Relaxed structures: Sr2CaPd4In3

In Sr2CaPd4In3, one Sr atom in 6 was replaced by K, Y or Ba. All runs used one cell of 30 atoms, in which the atoms and the lattice relaxed.

Sr2CaPd4In3 (C222), relaxed in r2SCAN:
{"group": "C222", "cell": {"a": 6.672, "b": 6.715, "c": 10.927}, "sites": [["Ca", "2a", 0, 0, 0], ["In", "2b", 0, 0.5, 0], ["In", "4k", 0.25, 0.25, 0.6155], ["Pd", "2c", 0, 0.5, 0.5], ["Pd", "2d", 0, 0, 0.5], ["Pd", "4k", 0.25, 0.25, 0.859], ["Sr", "4k", 0.25, 0.25, 0.2764]]}

Sr2CaPd4In3 (C222), relaxed in PBEsol:
{"group": "C222", "cell": {"a": 6.594, "b": 6.632, "c": 10.9}, "sites": [["Ca", "2a", 0, 0, 0], ["In", "2b", 0, 0.5, 0], ["In", "4k", 0.25, 0.25, 0.6171], ["Pd", "2c", 0, 0.5, 0.5], ["Pd", "2d", 0, 0, 0.5], ["Pd", "4k", 0.25, 0.25, 0.8589], ["Sr", "4k", 0.25, 0.25, 0.2758]]}

Sr2CaPd4In3 (C222), relaxed in HISS:
{"group": "C222", "cell": {"a": 6.772, "b": 6.792, "c": 10.796}, "sites": [["Ca", "2a", 0, 0, 0], ["In", "2b", 0, 0.5, 0], ["In", "4k", 0.25, 0.25, 0.6124], ["Pd", "2c", 0, 0.5, 0.5], ["Pd", "2d", 0, 0, 0.5], ["Pd", "4k", 0.25, 0.25, 0.8596], ["Sr", "4k", 0.25, 0.25, 0.2781]]}

Sr2CaPd4In3 (C222), relaxed in HSE06:
{"group": "C222", "cell": {"a": 6.757, "b": 6.79, "c": 10.841}, "sites": [["Ca", "2a", 0, 0, 0], ["In", "2b", 0, 0.5, 0], ["In", "4k", 0.25, 0.25, 0.6133], ["Pd", "2c", 0, 0.5, 0.5], ["Pd", "2d", 0, 0, 0.5], ["Pd", "4k", 0.25, 0.25, 0.8596], ["Sr", "4k", 0.25, 0.25, 0.2778]]}

K substituting for Sr in Sr2CaPd4In3 (C222), 1 in 6, relaxed in r2SCAN:
30
Lattice="4.7609 4.7016 0 -9.5336 4.7137 0 0 0 10.9299" pbc="T T T"
Ca 0.043 0.089 0.079
Ca -0.047 4.617 0.079
In -2.388 7.061 0.06
Pd -7.064 4.73 1.548
Pd -2.474 4.69 1.548
Pd 2.378 4.704 1.488
K -0.002 2.353 2.944
Sr -4.786 2.406 3.017
Sr -4.752 7.013 3.017
In -7.187 4.733 4.224
In -2.35 4.686 4.224
In 2.378 4.704 4.159
Pd -4.769 4.71 5.436
Pd -2.467 2.325 5.5
Pd 0.028 4.808 5.472
Pd -7.071 7.095 5.5
Pd -2.388 7.061 5.495
Pd -4.805 9.313 5.472
In -0.002 2.353 6.597
In -4.8 2.42 6.798
In -4.738 6.999 6.798
Sr -7.226 4.745 7.907
Sr -2.312 4.674 7.907
Sr 2.378 4.704 7.931
Pd -0.002 2.353 9.301
Pd -0.075 6.985 9.438
Pd -4.702 7.136 9.438
Ca -4.769 4.71 10.844
In -2.443 2.327 10.864
In -7.095 7.092 10.864

K substituting for Sr in Sr2CaPd4In3 (C222), 1 in 6, relaxed in PBEsol:
30
Lattice="4.7143 4.65 0 -9.4192 4.6405 0 0 0 10.9007" pbc="T T T"
Ca 0.056 0.098 0.086
Ca -0.053 4.549 0.086
In -2.351 6.969 0.09
Pd 2.359 4.648 1.455
Pd -2.452 4.609 1.557
Pd -6.964 4.678 1.557
K 0.002 2.323 2.931
Sr -4.738 2.383 3
Sr -4.678 6.904 3
In 2.359 4.648 4.094
In -2.294 4.607 4.213
In -7.122 4.68 4.213
Pd -4.708 4.644 5.4
Pd -2.458 2.266 5.492
Pd 0.063 4.777 5.464
Pd -6.958 7.021 5.492
Pd -2.351 6.969 5.477
Pd -4.764 9.16 5.464
In 0.002 2.323 6.561
In -4.755 2.409 6.816
In -4.661 6.878 6.816
Sr -2.258 4.607 7.892
Sr 2.359 4.648 7.923
Sr -7.158 4.681 7.892
Pd 0.002 2.323 9.253
Pd -0.082 6.885 9.425
Pd -4.62 7.053 9.425
In -2.412 2.292 10.818
Ca -4.708 4.644 10.8
In -7.004 6.995 10.818

K substituting for Sr in Sr2CaPd4In3 (C222), 1 in 6, relaxed in HISS:
30
Lattice="4.8112 4.7793 0 -9.6516 4.809 0 0 0 10.7749" pbc="T T T"
Ca 0.037 0.084 0.074
Ca -0.047 4.705 0.074
In -2.425 7.189 0.063
Pd -7.159 4.818 1.513
Pd -2.502 4.78 1.513
Pd 2.401 4.784 1.464
K -0.005 2.395 2.905
Sr -4.838 2.45 3.004
Sr -4.823 7.148 3.004
In -7.27 4.82 4.197
In -2.391 4.778 4.197
In 2.401 4.784 4.151
Pd -2.493 2.379 5.415
Pd -4.831 4.799 5.372
Pd 0.012 4.883 5.406
Pd -7.169 7.219 5.415
Pd -2.425 7.189 5.409
Pd -4.862 9.494 5.406
In -0.005 2.395 6.465
In -4.855 2.46 6.66
In -4.807 7.138 6.66
Sr -7.309 4.833 7.772
Sr -2.353 4.765 7.772
Sr 2.401 4.784 7.792
Pd -0.005 2.395 9.178
Pd -0.085 7.116 9.313
Pd -4.765 7.261 9.313
In -2.474 2.375 10.712
Ca -4.831 4.799 10.694
In -7.187 7.223 10.712

K substituting for Sr in Sr2CaPd4In3 (C222), 1 in 6, relaxed in HSE06:
30
Lattice="4.8056 4.7721 0 -9.6436 4.8051 0 0 0 10.8176" pbc="T T T"
Ca 0.038 0.085 0.073
Ca -0.049 4.699 0.073
In -2.424 7.18 0.064
Pd -7.152 4.814 1.521
Pd -2.502 4.774 1.521
Pd 2.397 4.778 1.467
K -0.005 2.392 2.915
Sr -4.837 2.45 3.01
Sr -4.818 7.138 3.01
In -7.269 4.819 4.207
In -2.385 4.769 4.207
In 2.397 4.778 4.154
Pd -2.496 2.373 5.439
Pd -4.827 4.794 5.387
Pd 0.015 4.884 5.429
Pd -7.158 7.215 5.439
Pd -2.424 7.18 5.428
Pd -4.864 9.476 5.429
In -0.005 2.392 6.495
In -4.855 2.464 6.699
In -4.799 7.124 6.699
Sr -7.307 4.831 7.805
Sr -2.347 4.757 7.805
Sr 2.397 4.778 7.825
Pd -0.005 2.392 9.212
Pd -0.086 7.105 9.352
Pd -4.763 7.255 9.352
Ca -4.827 4.794 10.734
In -2.471 2.372 10.756
In -7.184 7.216 10.756

Y substituting for Sr in Sr2CaPd4In3 (C222), 1 in 6, relaxed in r2SCAN:
30
Lattice="4.6945 4.6878 0 -9.4486 4.7476 0 0 0 10.9259" pbc="T T T"
In 2.332 2.342 0.057
In -2.352 2.366 0.057
Ca -0.036 4.699 0.061
Ca -9.432 4.756 0.061
Pd -7.072 4.717 1.541
Pd -2.396 4.739 1.541
Pd 2.337 4.698 1.529
Sr -4.726 2.386 2.998
Sr -4.742 7.07 2.998
Y -0.01 2.354 3.302
In 2.337 4.698 4.133
In -7.099 4.743 4.18
In -2.37 4.713 4.18
Pd -0.017 0.11 5.4
Pd -2.264 2.349 5.414
Pd 2.244 2.359 5.414
Pd -0.002 4.598 5.4
Pd -4.734 4.728 5.454
Pd -2.387 7.072 5.454
In 0.019 7.013 6.657
In -4.793 7.13 6.657
In -0.01 2.354 6.847
Sr -7.081 4.698 7.895
Sr 2.337 4.698 7.95
Sr -2.387 4.758 7.895
Pd 0.011 7.04 9.338
Pd -4.785 7.104 9.338
Pd -0.01 2.354 9.462
Ca -4.734 4.728 10.878
In -2.387 7.072 10.875

Y substituting for Sr in Sr2CaPd4In3 (C222), 1 in 6, relaxed in PBEsol:
30
Lattice="4.6363 4.6357 0 -9.3367 4.7002 0 0 0 10.8881" pbc="T T T"
In -2.328 2.348 0.068
In 2.306 2.309 0.068
Ca -0.033 4.667 0.053
Ca -4.689 9.326 0.053
Pd 2.307 4.646 1.535
Pd -6.991 4.655 1.534
Pd -2.367 4.702 1.534
Sr -4.667 2.357 2.987
Sr -4.692 7 2.987
Y -0.011 2.329 3.25
In 2.307 4.646 4.122
In -7.008 4.688 4.15
In -2.35 4.669 4.15
Pd -0.008 0.139 5.384
Pd -2.208 2.332 5.391
Pd 2.187 2.325 5.391
Pd -0.013 4.518 5.384
Pd -4.679 4.679 5.446
Pd -2.361 6.997 5.44
In 0.034 6.917 6.626
In -4.756 7.076 6.626
In -0.011 2.329 6.878
Sr -6.983 4.64 7.868
Sr 2.307 4.646 7.933
Sr -2.375 4.717 7.868
Pd -4.619 2.335 9.289
Pd -4.739 7.022 9.289
Pd -0.011 2.329 9.464
Ca -4.679 4.679 10.843
In -2.361 6.997 10.819

Y substituting for Sr in Sr2CaPd4In3 (C222), 1 in 6, relaxed in HISS:
30
Lattice="4.7816 4.7764 0 -9.569 4.7825 0 0 0 10.7525" pbc="T T T"
In -2.367 2.393 0.082
In 2.365 2.386 0.082
Ca -9.559 4.79 0.063
Ca -0.012 4.771 0.063
Pd -7.161 4.75 1.502
Pd -2.41 4.811 1.502
Pd 2.39 4.777 1.512
Sr -4.792 2.402 2.96
Sr -4.779 7.159 2.96
Y -0.001 2.389 3.258
In -7.179 4.788 4.145
In -2.392 4.773 4.145
In 2.39 4.777 4.12
Pd -0.01 0.115 5.303
Pd -2.287 2.382 5.33
Pd 2.285 2.397 5.33
Pd 0.008 4.664 5.303
Pd -4.786 4.78 5.363
Pd -2.395 7.169 5.358
In 0.038 7.122 6.515
In -4.828 7.215 6.515
In -0.001 2.389 6.71
Sr -7.175 4.744 7.75
Sr -2.396 4.817 7.75
Sr 2.39 4.777 7.789
Pd -4.726 2.363 9.202
Pd -4.845 7.197 9.202
Pd -0.001 2.389 9.334
Ca -4.786 4.78 10.701
In -2.395 7.169 10.688

Y substituting for Sr in Sr2CaPd4In3 (C222), 1 in 6, relaxed in HSE06:
30
Lattice="4.7667 4.7615 0 -9.5573 4.7857 0 0 0 10.8137" pbc="T T T"
In -2.371 2.392 0.078
In 2.363 2.378 0.078
Ca -9.545 4.791 0.066
Ca -0.02 4.764 0.066
Pd -7.148 4.748 1.511
Pd -2.418 4.807 1.511
Pd 2.379 4.766 1.524
Sr -4.784 2.405 2.974
Sr -4.782 7.15 2.974
Y -0.004 2.385 3.284
In 2.379 4.766 4.137
In -7.17 4.784 4.157
In -2.395 4.771 4.157
Pd -0.007 0.127 5.334
Pd -0.001 4.643 5.334
Pd -2.273 2.384 5.356
Pd 2.265 2.386 5.356
Pd -4.783 4.778 5.398
Pd -2.399 7.158 5.394
In 0.038 7.101 6.553
In -4.837 7.216 6.553
In -0.004 2.385 6.772
Sr -7.164 4.74 7.797
Sr -2.402 4.815 7.797
Sr 2.379 4.766 7.845
Pd 0.043 7.126 9.244
Pd -4.841 7.191 9.244
Pd -0.004 2.385 9.394
In -2.399 7.158 10.747
Ca -4.783 4.778 10.757

Ba substituting for Sr in Sr2CaPd4In3 (C222), 1 in 6, relaxed in r2SCAN:
30
Lattice="4.723 4.7259 0 -9.4975 4.7774 0 0 0 10.9749" pbc="T T T"
Ca -4.757 4.76 0.018
Pd -7.129 4.747 1.538
Pd -2.386 4.773 1.538
Pd 2.353 4.734 1.57
Ba -0.009 2.372 2.944
Sr -4.765 7.141 3.045
Sr -0.027 7.105 3.045
In -7.099 4.752 4.216
In -2.416 4.768 4.216
In 2.353 4.734 4.285
Pd -2.394 2.408 5.51
Pd -9.461 4.76 5.51
Pd -4.757 4.76 5.513
Pd -0.054 4.761 5.51
Pd -7.12 7.113 5.51
Pd -2.396 7.123 5.498
In -4.759 2.395 6.769
In -0.009 2.372 6.751
In -4.756 7.126 6.769
Sr -2.391 4.741 7.946
Sr 2.353 4.734 7.926
Sr -7.124 4.78 7.946
Pd -4.759 2.401 9.423
Pd -0.009 2.372 9.422
Pd -4.755 7.119 9.423
In -2.394 2.393 10.942
Ca -0.003 4.76 10.944
In -7.12 7.128 10.942
Ca -4.789 9.486 10.944
In -2.396 7.123 10.964

Ba substituting for Sr in Sr2CaPd4In3 (C222), 1 in 6, relaxed in PBEsol:
30
Lattice="4.6698 4.6722 0 -9.3873 4.7199 0 0 0 10.926" pbc="T T T"
Ca -4.702 4.704 0.014
Pd -7.046 4.694 1.528
Pd -2.357 4.714 1.528
Pd 2.327 4.68 1.563
Ba -0.008 2.344 2.934
Sr -0.023 7.024 3.022
Sr -4.71 7.056 3.022
In -7.02 4.696 4.179
In -2.383 4.712 4.179
In 2.327 4.68 4.247
Pd -2.372 2.381 5.482
Pd -4.702 4.704 5.482
Pd -0.051 4.711 5.482
Pd -7.031 7.027 5.482
Pd -2.367 7.04 5.472
Pd -4.683 9.369 5.482
In -0.008 2.344 6.725
In -4.707 2.37 6.758
In -4.697 7.038 6.758
Sr -7.045 4.725 7.917
Sr -2.358 4.683 7.917
Sr 2.327 4.68 7.895
Pd -0.008 2.344 9.375
Pd -4.702 2.37 9.388
Pd -4.702 7.038 9.388
In -2.362 2.361 10.901
Ca -0.002 4.7 10.901
Ca 4.656 4.66 10.901
In -7.041 7.047 10.901
In -2.367 7.04 10.918

Ba substituting for Sr in Sr2CaPd4In3 (C222), 1 in 6, relaxed in HISS:
30
Lattice="4.7888 4.7954 0 -9.611 4.8289 0 0 0 10.8441" pbc="T T T"
Ca -4.811 4.818 0.019
Pd -7.211 4.801 1.52
Pd -2.411 4.834 1.52
Pd 2.389 4.801 1.531
Ba -0.006 2.403 2.922
Sr -4.811 7.227 3.03
Sr -0.022 7.204 3.03
In -7.191 4.816 4.21
In -2.432 4.82 4.21
In 2.389 4.801 4.247
Pd -2.416 2.421 5.447
Pd -4.811 4.818 5.448
Pd -7.206 7.215 5.447
Pd -2.417 7.215 5.431
Pd -0.034 4.822 5.45
Pd -4.8 9.609 5.45
In -4.815 2.42 6.649
In -0.006 2.403 6.643
In -4.807 7.215 6.649
Sr -7.205 4.832 7.828
Sr -2.418 4.804 7.828
Sr 2.389 4.801 7.818
Pd -4.82 2.432 9.312
Pd -0.006 2.403 9.322
Pd -4.802 7.204 9.312
In -2.425 2.424 10.81
Ca -0.002 4.827 10.811
In -7.198 7.211 10.81
In -2.417 7.215 10.835
Ca -4.832 9.603 10.811

Ba substituting for Sr in Sr2CaPd4In3 (C222), 1 in 6, relaxed in HSE06:
30
Lattice="4.7785 4.7843 0 -9.6051 4.8323 0 0 0 10.8875" pbc="T T T"
Ca -4.811 4.816 0.019
Pd -7.209 4.801 1.525
Pd -2.412 4.831 1.525
Pd 2.381 4.792 1.54
Ba -0.008 2.4 2.936
Sr -4.814 7.223 3.037
Sr -0.029 7.194 3.037
In -7.186 4.815 4.215
In -2.435 4.817 4.215
In 2.381 4.792 4.259
Pd -2.417 2.423 5.468
Pd -4.811 4.816 5.469
Pd -0.041 4.816 5.47
Pd -7.204 7.21 5.468
Pd -2.421 7.208 5.452
Pd -4.801 9.601 5.47
In -4.813 2.422 6.685
In -0.008 2.4 6.677
In -4.809 7.211 6.685
Sr -7.202 4.833 7.864
Sr -2.419 4.799 7.864
Sr 2.381 4.792 7.852
Pd -4.815 2.433 9.351
Pd -0.008 2.4 9.357
Pd -4.807 7.2 9.351
In -2.423 2.423 10.856
Ca -0.005 4.821 10.854
In -7.198 7.209 10.856
In -2.421 7.208 10.877
Ca -4.837 9.596 10.854
